Relaxed structures: Ag2In

In Ag2In, one In atom in 9 (site 1 of 2) was replaced by Al or Cd. All runs used one cell of 27 atoms, in which the atoms and the lattice relaxed.

Ag2In (P-62m), relaxed in r2SCAN:
{"group": "P-62m", "cell": {"a": 8.121, "c": 2.997}, "sites": [["Ag", "3f", 0, 0.3626, 0], ["Ag", "3g", 0, 0.694, 0.5], ["In", "1a", 0, 0, 0], ["In", "2d", "1/3", "2/3", 0.5]]}

Ag2In (P-62m), relaxed in PBEsol:
{"group": "P-62m", "cell": {"a": 8.026, "c": 2.964}, "sites": [["Ag", "3f", 0, 0.3616, 0], ["Ag", "3g", 0, 0.6936, 0.5], ["In", "1a", 0, 0, 0], ["In", "2d", "1/3", "2/3", 0.5]]}

Ag2In (P-62m), relaxed in HISS:
{"group": "P-62m", "cell": {"a": 8.157, "c": 3.001}, "sites": [["Ag", "3f", 0, 0.6381, 0], ["Ag", "3g", 0, 0.3064, 0.5], ["In", "1a", 0, 0, 0], ["In", "2d", "1/3", "2/3", 0.5]]}

Ag2In (P-62m), relaxed in HSE06:
{"group": "P-62m", "cell": {"a": 8.169, "c": 3.013}, "sites": [["Ag", "3f", 0, 0.638, 0], ["Ag", "3g", 0, 0.3063, 0.5], ["In", "1a", 0, 0, 0], ["In", "2d", "1/3", "2/3", 0.5]]}

Al substituting for In (site 1 of 2) in Ag2In (P-62m), 1 in 9, relaxed in r2SCAN:
{"group": "P-62m", "cell": {"a": 8.078, "c": 8.952}, "sites": [["Ag", "3f", 0, 0.3491, 0], ["Ag", "3g", 0, 0.6952, 0.5], ["Ag", "6i", 0, 0.3649, 0.3331], ["Ag", "6i", 0, 0.7011, 0.1615], ["Al", "1a", 0, 0, 0], ["In", "2d", "1/3", "2/3", 0.5], ["In", "2e", 0, 0, 0.3305], ["In", "4h", "1/3", "2/3", 0.1657]]}

Al substituting for In (site 1 of 2) in Ag2In (P-62m), 1 in 9, relaxed in PBEsol:
{"group": "P-62m", "cell": {"a": 7.986, "c": 8.857}, "sites": [["Ag", "3f", 0, 0.3496, 0], ["Ag", "3g", 0, 0.6945, 0.5], ["Ag", "6i", 0, 0.3634, 0.333], ["Ag", "6i", 0, 0.7004, 0.162], ["Al", "1a", 0, 0, 0], ["In", "2d", "1/3", "2/3", 0.5], ["In", "2e", 0, 0, 0.3308], ["In", "4h", "1/3", "2/3", 0.1659]]}

Al substituting for In (site 1 of 2) in Ag2In (P-62m), 1 in 9, relaxed in HISS:
{"group": "P-62m", "cell": {"a": 8.117, "c": 8.958}, "sites": [["Ag", "3f", 0, 0.3504, 0], ["Ag", "3g", 0, 0.6944, 0.5], ["Ag", "6i", 0, 0.3635, 0.3331], ["Ag", "6i", 0, 0.7, 0.1623], ["Al", "1a", 0, 0, 0], ["In", "2d", "1/3", "2/3", 0.5], ["In", "2e", 0, 0, 0.3305], ["In", "4h", "1/3", "2/3", 0.1658]]}

Al substituting for In (site 1 of 2) in Ag2In (P-62m), 1 in 9, relaxed in HSE06:
{"group": "P-62m", "cell": {"a": 8.127, "c": 8.994}, "sites": [["Ag", "3f", 0, 0.3497, 0], ["Ag", "3g", 0, 0.6946, 0.5], ["Ag", "6i", 0, 0.3639, 0.3331], ["Ag", "6i", 0, 0.7006, 0.1619], ["Al", "1a", 0, 0, 0], ["In", "2d", "1/3", "2/3", 0.5], ["In", "2e", 0, 0, 0.3306], ["In", "4h", "1/3", "2/3", 0.1658]]}

Cd substituting for In (site 1 of 2) in Ag2In (P-62m), 1 in 9, relaxed in r2SCAN:
{"group": "P-62m", "cell": {"a": 8.122, "c": 8.936}, "sites": [["Ag", "3f", 0, 0.3597, 0], ["Ag", "3g", 0, 0.6938, 0.5], ["Ag", "6i", 0, 0.3601, 0.3329], ["Ag", "6i", 0, 0.6932, 0.1663], ["Cd", "1a", 0, 0, 0], ["In", "2d", "1/3", "2/3", 0.5], ["In", "2e", 0, 0, 0.3297], ["In", "4h", "1/3", "2/3", 0.1662]]}

Cd substituting for In (site 1 of 2) in Ag2In (P-62m), 1 in 9, relaxed in PBEsol:
{"group": "P-62m", "cell": {"a": 8.024, "c": 8.842}, "sites": [["Ag", "3f", 0, 0.3588, 0], ["Ag", "3g", 0, 0.694, 0.5], ["Ag", "6i", 0, 0.3596, 0.3331], ["Ag", "6i", 0, 0.6928, 0.1662], ["Cd", "1a", 0, 0, 0], ["In", "2d", "1/3", "2/3", 0.5], ["In", "2e", 0, 0, 0.3294], ["In", "4h", "1/3", "2/3", 0.1662]]}

Cd substituting for In (site 1 of 2) in Ag2In (P-62m), 1 in 9, relaxed in HISS:
{"group": "P-62m", "cell": {"a": 8.158, "c": 8.961}, "sites": [["Ag", "3f", 0, 0.3604, 0], ["Ag", "3g", 0, 0.6935, 0.5], ["Ag", "6i", 0, 0.3593, 0.3329], ["Ag", "6i", 0, 0.6923, 0.167], ["Cd", "1a", 0, 0, 0], ["In", "2d", "1/3", "2/3", 0.5], ["In", "2e", 0, 0, 0.3296], ["In", "4h", "1/3", "2/3", 0.1663]]}

Cd substituting for In (site 1 of 2) in Ag2In (P-62m), 1 in 9, relaxed in HSE06:
{"group": "P-62m", "cell": {"a": 8.17, "c": 8.99}, "sites": [["Ag", "3f", 0, 0.3602, 0], ["Ag", "3g", 0, 0.6935, 0.5], ["Ag", "6i", 0, 0.3595, 0.3329], ["Ag", "6i", 0, 0.6924, 0.1668], ["Cd", "1a", 0, 0, 0], ["In", "2d", "1/3", "2/3", 0.5], ["In", "2e", 0, 0, 0.3296], ["In", "4h", "1/3", "2/3", 0.1663]]}
